Relaxed structures: Al3PAs2

Films of Al3PAs2 were cut with (010), (100) or (110) faces. Each has the bulk's composition, and bare surfaces. Indices refer to the conventional cell of the ordered crystal (Cmc21). On the hexagonal axes of the simpler crystal in which P and As aren't told apart, (010) is of the type {10-10}, (100) is of the type {11-20} and (110) is of the type {11-20}. The in-plane lattice was held at the bulk's, and all atoms relaxed.

Al3PAs2 (Cmc21), relaxed in HSE06 (VASP):
{"group": "Cmc2_1", "cell": {"a": 11.869, "b": 6.852, "c": 6.498}, "sites": [["Al", "4a", 0, 0.3413, 0.0085], ["Al", "8b", 0.1626, 0.171, 0.4967], ["As", "8b", 0.1654, 0.1679, 0.8752], ["P", "4a", 0, 0.3362, 0.3757]]}

Al3PAs2 (Cmc21), relaxed in PBEsol (GPAW):
{"group": "Cmc2_1", "cell": {"a": 11.883, "b": 6.86, "c": 6.507}, "sites": [["Al", "4a", 0, 0.3415, 0.9911], ["Al", "8b", 0.1624, 0.1711, 0.5035], ["As", "8b", 0.1653, 0.1678, 0.1248], ["P", "4a", 0, 0.3364, 0.6243]]}

The (010) surface of Al3PAs2 (Cmc21), 10.3 Å film, relaxed in HSE06 (VASP):
36
Lattice="11.8693 0 0 0 6.4983 0 0 0 21.1163" pbc="T T F"
As 1.959 0.74 6.315
As 9.91 0.74 6.315
P 5.935 0.763 6.368
Al 1.929 2.942 7.124
Al 5.935 2.898 7.071
Al 9.94 2.942 7.124
Al 3.994 0.174 7.568
Al 7.875 0.174 7.568
Al 0 0.089 7.653
P 0 4.13 7.738
As 3.958 4.156 7.691
As 7.911 4.156 7.691
P 0 0.873 9.933
As 3.967 0.878 9.953
As 7.902 0.878 9.953
Al 0 3.268 9.99
Al 4.004 3.347 10.055
Al 7.865 3.347 10.055
Al 5.935 0.019 11.127
Al 1.931 0.097 11.061
Al 9.939 0.097 11.061
As 1.968 4.127 11.163
P 5.935 4.122 11.184
As 9.902 4.127 11.163
As 1.976 0.907 13.426
P 5.935 0.881 13.379
As 9.893 0.907 13.426
Al 5.935 3.338 13.464
Al 1.941 3.423 13.548
Al 9.929 3.423 13.548
Al 0 6.147 14.045
Al 4.005 6.191 13.992
Al 7.864 6.191 13.992
P 0 4.012 14.748
As 3.975 3.989 14.802
As 7.894 3.989 14.802

The (010) surface of Al3PAs2 (Cmc21), 10.3 Å film, relaxed in PBEsol (GPAW):
36
Lattice="11.8825 0 0 0 6.5069 0 0 0 21.1163" pbc="T T F"
As 1.959 0.726 6.294
P 5.941 0.749 6.346
As 9.923 0.726 6.294
Al 5.941 2.882 7.099
Al 1.93 2.925 7.152
Al 9.952 2.925 7.152
Al 3.999 0.185 7.569
Al 7.884 0.185 7.569
Al 0 0.093 7.657
P 0 4.142 7.732
As 3.961 4.17 7.682
As 7.921 4.17 7.682
P 0 0.883 9.932
As 3.972 0.888 9.953
As 7.911 0.888 9.953
Al 0 3.28 9.982
Al 4.01 3.362 10.047
Al 7.872 3.362 10.047
Al 5.941 0.027 11.134
Al 1.931 0.109 11.069
Al 9.951 0.109 11.069
As 1.969 4.142 11.164
P 5.941 4.137 11.185
As 9.913 4.142 11.164
As 1.98 0.917 13.434
P 5.941 0.889 13.384
As 9.903 0.917 13.434
Al 5.941 3.346 13.459
Al 1.943 3.438 13.548
Al 9.94 3.438 13.548
Al 0 6.136 14.018
Al 4.011 6.178 13.964
Al 7.872 6.178 13.964
P 0 4.003 14.77
As 3.982 3.979 14.822
As 7.9 3.979 14.822

The (010) surface of Al3PAs2 (Cmc21), 10.3 Å film, relaxed in r2SCAN (VASP):
36
Lattice="11.8678 0 0 0 6.5038 0 0 0 21.1163" pbc="T T F"
As 1.96 0.743 6.327
As 9.908 0.743 6.327
P 5.934 0.768 6.385
Al 5.934 2.91 7.058
Al 1.929 2.953 7.111
Al 9.938 2.953 7.111
Al 3.994 0.169 7.574
Al 7.874 0.169 7.574
Al 0 0.084 7.657
P 0 4.132 7.732
As 3.958 4.16 7.683
As 7.91 4.16 7.683
P 0 0.872 9.939
As 3.966 0.877 9.959
As 7.901 0.877 9.959
Al 0 3.268 9.986
Al 4.003 3.345 10.05
Al 7.864 3.345 10.05
Al 5.934 0.016 11.13
Al 1.931 0.093 11.066
Al 9.937 0.093 11.066
As 1.968 4.129 11.157
P 5.934 4.124 11.178
As 9.9 4.129 11.157
As 1.976 0.908 13.434
P 5.934 0.881 13.384
As 9.891 0.908 13.434
Al 5.934 3.336 13.459
Al 1.94 3.421 13.543
Al 9.927 3.421 13.543
Al 4.004 6.204 14.006
Al 7.863 6.204 14.006
Al 0 6.161 14.058
P 0 4.02 14.732
As 3.974 3.995 14.789
As 7.894 3.995 14.789

The (100) surface of Al3PAs2 (Cmc21), 11.9 Å film, relaxed in HSE06 (VASP):
24
Lattice="6.4983 0 0 0 6.8522 0 0 0 22.8698" pbc="T T F"
As 0.805 2.17 6.294
As 4.054 4.682 6.294
Al 3.051 2.628 7.006
Al 6.3 4.224 7.006
Al 0.014 1.126 8.369
Al 3.263 5.727 8.369
P 4.104 1.113 8.463
P 0.855 5.739 8.463
Al 3.332 2.238 10.425
As 0.86 2.275 10.395
Al 0.082 4.614 10.425
As 4.109 4.577 10.395
Al 0.082 1.188 12.445
Al 3.332 5.664 12.445
As 4.109 1.151 12.474
As 0.86 5.701 12.474
P 0.855 2.313 14.407
P 4.104 4.539 14.407
Al 3.263 2.301 14.501
Al 0.014 4.552 14.501
Al 6.3 0.798 15.864
Al 3.051 6.054 15.864
As 4.054 1.256 16.576
As 0.805 5.597 16.576

The (100) surface of Al3PAs2 (Cmc21), 11.9 Å film, relaxed in PBEsol (GPAW):
24
Lattice="6.5069 0 0 0 6.8604 0 0 0 22.8698" pbc="T T F"
As 0.801 2.167 6.278
As 4.055 4.694 6.278
Al 3.042 2.645 7.033
Al 6.295 4.215 7.033
Al 0.015 1.132 8.366
Al 3.268 5.728 8.366
P 4.113 1.106 8.461
P 0.86 5.755 8.461
Al 3.343 2.234 10.423
As 0.867 2.283 10.39
Al 0.089 4.627 10.423
As 4.12 4.578 10.39
Al 0.089 1.197 12.446
Al 3.343 5.664 12.446
As 4.12 1.147 12.479
As 0.867 5.713 12.479
P 0.86 2.324 14.409
P 4.113 4.536 14.409
Al 3.268 2.298 14.504
Al 0.015 4.563 14.504
Al 6.295 0.785 15.837
Al 3.042 6.076 15.837
As 4.055 1.263 16.592
As 0.801 5.597 16.592

The (100) surface of Al3PAs2 (Cmc21), 11.9 Å film, relaxed in r2SCAN (VASP):
24
Lattice="6.5038 0 0 0 6.8515 0 0 0 22.8698" pbc="T T F"
As 0.809 2.17 6.298
As 4.061 4.681 6.298
Al 3.06 2.621 6.992
Al 6.312 4.23 6.992
Al 0.011 1.123 8.372
Al 3.263 5.728 8.372
P 4.106 1.113 8.46
P 0.855 5.738 8.46
Al 3.329 2.24 10.423
As 0.859 2.274 10.399
Al 0.077 4.612 10.423
As 4.111 4.578 10.399
Al 0.077 1.186 12.447
Al 3.329 5.665 12.447
As 4.111 1.152 12.471
As 0.859 5.699 12.471
P 0.855 2.312 14.41
P 4.106 4.539 14.41
Al 3.263 2.302 14.498
Al 0.011 4.549 14.498
Al 6.312 0.805 15.878
Al 3.06 6.047 15.878
As 4.061 1.255 16.571
As 0.809 5.596 16.571

The (110) surface of Al3PAs2 (Cmc21), 11.9 Å film, relaxed in HSE06 (VASP):
24
Lattice="6.8526 0 0 0 6.4983 0 0 0 22.9996" pbc="T T F"
As 4.689 4.047 6.342
P 2.199 0.811 6.405
Al 2.655 2.982 7.005
Al 4.156 6.282 7.022
Al 1.197 0.092 8.404
As 5.713 0.861 8.548
Al 5.646 3.342 8.49
As 1.138 4.114 8.521
As 2.297 0.861 10.484
Al 2.334 3.33 10.536
P 4.583 4.106 10.496
Al 4.602 0.001 10.585
Al 5.677 3.25 12.414
Al 1.092 0.081 12.463
P 5.695 0.857 12.504
As 1.129 4.11 12.516
Al 4.633 0.093 14.51
As 2.288 0.865 14.479
As 4.566 4.11 14.451
Al 2.229 3.341 14.595
Al 6.123 3.033 15.978
Al 0.771 6.231 15.995
P 1.228 4.06 16.594
As 5.59 0.798 16.658

The (110) surface of Al3PAs2 (Cmc21), 11.9 Å film, relaxed in PBEsol (GPAW):
24
Lattice="6.8604 0 0 0 6.5069 0 0 0 22.9996" pbc="T T F"
As 4.705 4.046 6.321
P 2.191 0.806 6.382
Al 2.675 2.972 7.025
Al 4.143 6.275 7.042
Al 1.204 0.097 8.397
As 5.721 0.866 8.545
Al 5.643 3.352 8.487
As 1.134 4.124 8.517
As 2.303 0.868 10.478
Al 2.334 3.342 10.536
P 4.586 4.118 10.494
Al 4.611 0.004 10.585
Al 5.68 3.257 12.414
Al 1.096 0.088 12.464
P 5.705 0.864 12.506
As 1.127 4.121 12.522
Al 4.647 0.099 14.512
As 2.296 0.87 14.483
As 4.569 4.12 14.454
Al 2.227 3.351 14.603
Al 6.148 3.021 15.958
Al 0.755 6.225 15.975
P 1.239 4.059 16.618
As 5.586 0.792 16.679

The (110) surface of Al3PAs2 (Cmc21), 11.9 Å film, relaxed in r2SCAN (VASP):
24
Lattice="6.8518 0 0 0 6.5038 0 0 0 22.9996" pbc="T T F"
As 4.688 4.054 6.344
P 2.201 0.816 6.414
Al 2.649 2.992 6.994
Al 4.163 6.293 7.011
Al 1.197 0.088 8.407
As 5.714 0.861 8.546
Al 5.648 3.341 8.491
As 1.138 4.117 8.518
As 2.297 0.86 10.488
Al 2.334 3.328 10.535
P 4.582 4.107 10.497
Al 4.601 6.5 10.584
Al 5.676 3.248 12.415
Al 1.092 0.076 12.465
P 5.695 0.855 12.502
As 1.129 4.111 12.512
Al 4.63 0.089 14.508
As 2.288 0.866 14.482
As 4.564 4.113 14.454
Al 2.229 3.34 14.592
Al 6.115 3.041 15.989
Al 0.777 6.244 16.006
P 1.224 4.068 16.586
As 5.59 0.802 16.655
